Relaxed structures: In3AlP2As2

In In3AlP2As2, every P atom was replaced by N or Sb. Each began in the structure of In3AlP2As2, and the atoms and the lattice relaxed within its symmetry.

In3AlN2As2 (R3m), relaxed in PBE (VASP):
{"group": "R3m", "cell": {"a": 3.865, "c": 38.762}, "sites": [["Al", "3a", 0, 0, 0.2492], ["As", "3a", 0, 0, 0.3129], ["As", "3a", 0, 0, 0.5591], ["In", "3a", 0, 0, 0.0125], ["In", "3a", 0, 0, 0.4896], ["In", "3a", 0, 0, 0.7509], ["N", "3a", 0, 0, 0.0685], ["N", "3a", 0, 0, 0.8073]]}
